Relaxed structures: ZnTe

Films of ZnTe with (100) faces were cut to different thicknesses. Each has the bulk's composition, and bare surfaces. The in-plane lattice was held at the bulk's, and all atoms relaxed.

The (100) surface of ZnTe (P42/mnm), 7.4 Å film, relaxed in HSE06:
8
Lattice="7.4888 0 0 0 4.3621 0 0 0 17.8414" pbc="T T F"
Te 6.235 0 7.068
Te 2.49 2.181 7.066
Zn 1.25 0 7.966
Zn 4.994 2.181 7.966
Zn 6.239 0 9.876
Zn 2.495 2.181 9.875
Te 1.254 0 10.773
Te 4.998 2.181 10.775

The (100) surface of ZnTe (P42/mnm), 7.4 Å film, relaxed in PBEsol:
8
Lattice="7.3941 0 0 0 4.3065 0 0 0 17.8414" pbc="T T F"
Te 6.151 0 7.066
Te 2.453 2.153 7.067
Zn 1.228 0 8.014
Zn 4.926 2.153 8.012
Zn 6.166 0 9.827
Zn 2.468 2.153 9.829
Te 1.243 0 10.776
Te 4.941 2.153 10.774

The (100) surface of ZnTe (P42/mnm), 7.4 Å film, relaxed in r2SCAN:
8
Lattice="7.4433 0 0 0 4.3442 0 0 0 17.8414" pbc="T T F"
Te 6.196 0 7.068
Te 2.474 2.172 7.065
Zn 1.243 0 7.982
Zn 4.964 2.172 7.982
Zn 6.2 0 9.86
Zn 2.48 2.172 9.859
Te 1.247 0 10.773
Te 4.969 2.172 10.776

The (100) surface of ZnTe (P42/mnm), 11.1 Å film, relaxed in HSE06:
12
Lattice="7.4888 0 0 0 4.3621 0 0 0 21.5387" pbc="T T F"
Te 2.273 2.181 6.365
Zn 4.707 2.181 7.12
Te 6.112 0 7.485
Zn 1.479 0 7.604
Zn 6.295 0 10.179
Te 1.496 0 10.297
Te 5.24 2.181 11.242
Zn 2.55 2.181 11.36
Zn 5.224 2.181 13.935
Te 2.368 2.181 14.054
Zn 0.962 0 14.418
Te 6.017 0 15.174

The (100) surface of ZnTe (P42/mnm), 11.1 Å film, relaxed in PBEsol:
12
Lattice="7.3941 0 0 0 4.3065 0 0 0 21.5387" pbc="T T F"
Te 2.241 2.153 6.443
Zn 4.651 2.153 7.202
Te 6.063 0 7.499
Zn 1.472 0 7.688
Zn 6.198 0 10.159
Te 1.454 0 10.339
Te 5.151 2.153 11.2
Zn 2.501 2.153 11.379
Zn 5.17 2.153 13.851
Te 2.366 2.153 14.04
Zn 0.954 0 14.337
Te 5.938 0 15.096

The (100) surface of ZnTe (P42/mnm), 11.1 Å film, relaxed in r2SCAN:
12
Lattice="7.4433 0 0 0 4.3442 0 0 0 21.5387" pbc="T T F"
Te 2.249 2.172 6.4
Zn 4.665 2.172 7.171
Te 6.07 0 7.491
Zn 1.469 0 7.637
Zn 6.27 0 10.171
Te 1.502 0 10.313
Te 5.224 2.172 11.226
Zn 2.548 2.172 11.368
Zn 5.19 2.172 13.902
Te 2.348 2.172 14.048
Zn 0.944 0 14.368
Te 5.971 0 15.138

The (100) surface of ZnTe (P42/mnm), 14.8 Å film, relaxed in HSE06:
16
Lattice="7.4888 0 0 0 4.3621 0 0 0 25.236" pbc="T T F"
Te 2.169 2.181 6.344
Zn 4.604 2.181 7.097
Te 6.01 0 7.461
Zn 1.382 0 7.588
Zn 6.198 0 10.154
Te 1.39 0 10.279
Te 5.136 2.181 11.214
Zn 2.439 2.181 11.329
Zn 5.05 2.181 13.907
Te 2.353 2.181 14.022
Te 6.099 0 14.957
Zn 1.291 0 15.082
Zn 6.107 0 17.648
Te 1.479 0 17.775
Zn 2.885 2.181 18.139
Te 5.32 2.181 18.892

The (100) surface of ZnTe (P42/mnm), 14.8 Å film, relaxed in PBEsol:
16
Lattice="7.3941 0 0 0 4.3065 0 0 0 25.236" pbc="T T F"
Te 2.126 2.153 6.435
Zn 4.534 2.153 7.202
Te 5.945 0 7.511
Zn 1.363 0 7.685
Zn 6.102 0 10.17
Te 1.353 0 10.335
Te 5.051 2.153 11.212
Zn 2.392 2.153 11.366
Zn 5.002 2.153 13.87
Te 2.343 2.153 14.024
Te 6.041 0 14.901
Zn 1.292 0 15.066
Zn 6.031 0 17.551
Te 1.449 0 17.725
Zn 2.86 2.153 18.034
Te 5.268 2.153 18.801

The (100) surface of ZnTe (P42/mnm), 14.8 Å film, relaxed in r2SCAN:
16
Lattice="7.4433 0 0 0 4.3442 0 0 0 25.236" pbc="T T F"
Te 2.137 2.172 6.391
Zn 4.554 2.172 7.159
Te 5.959 0 7.48
Zn 1.364 0 7.632
Zn 6.165 0 10.158
Te 1.389 0 10.305
Te 5.112 2.172 11.212
Zn 2.429 2.172 11.345
Zn 5.014 2.172 13.891
Te 2.331 2.172 14.024
Te 6.055 0 14.931
Zn 1.279 0 15.078
Zn 6.079 0 17.604
Te 1.485 0 17.756
Zn 2.889 2.172 18.077
Te 5.306 2.172 18.845

The (100) surface of ZnTe (P42/mnm), 18.5 Å film, relaxed in HSE06:
20
Lattice="7.4888 0 0 0 4.3621 0 0 0 28.9333" pbc="T T F"
Te 2.234 2.181 6.325
Zn 4.668 2.181 7.077
Te 6.075 0 7.439
Zn 1.446 0 7.568
Zn 6.258 0 10.132
Te 1.449 0 10.259
Te 5.194 2.181 11.191
Zn 2.495 2.181 11.312
Zn 5.103 2.181 13.883
Te 2.416 2.181 14.004
Te 6.16 0 14.929
Zn 1.359 0 15.05
Zn 6.239 0 17.621
Te 1.449 0 17.742
Te 5.194 2.181 18.674
Zn 2.514 2.181 18.801
Zn 5.191 2.181 21.365
Te 2.33 2.181 21.494
Zn 0.924 0 21.857
Te 5.978 0 22.608

The (100) surface of ZnTe (P42/mnm), 18.5 Å film, relaxed in PBEsol:
20
Lattice="7.3941 0 0 0 4.3065 0 0 0 28.9333" pbc="T T F"
Te 2.193 2.153 6.434
Zn 4.6 2.153 7.204
Te 6.011 0 7.516
Zn 1.429 0 7.683
Zn 6.172 0 10.176
Te 1.423 0 10.333
Te 5.12 2.153 11.219
Zn 2.457 2.153 11.369
Zn 5.056 2.153 13.876
Te 2.404 2.153 14.025
Te 6.101 0 14.908
Zn 1.359 0 15.057
Zn 6.154 0 17.564
Te 1.423 0 17.714
Te 5.12 2.153 18.6
Zn 2.475 2.153 18.758
Zn 5.126 2.153 21.25
Te 2.314 2.153 21.417
Zn 0.903 0 21.729
Te 5.89 0 22.499

The (100) surface of ZnTe (P42/mnm), 18.5 Å film, relaxed in r2SCAN:
20
Lattice="7.4433 0 0 0 4.3442 0 0 0 28.9333" pbc="T T F"
Te 2.205 2.172 6.383
Zn 4.622 2.172 7.15
Te 6.026 0 7.47
Zn 1.431 0 7.623
Zn 6.231 0 10.149
Te 1.454 0 10.297
Te 5.177 2.172 11.201
Zn 2.492 2.172 11.34
Zn 5.075 2.172 13.879
Te 2.401 2.172 14.018
Te 6.123 0 14.916
Zn 1.353 0 15.054
Zn 6.213 0 17.594
Te 1.455 0 17.732
Te 5.175 2.172 18.636
Zn 2.509 2.172 18.785
Zn 5.152 2.172 21.31
Te 2.305 2.172 21.464
Zn 0.9 0 21.783
Te 5.926 0 22.55
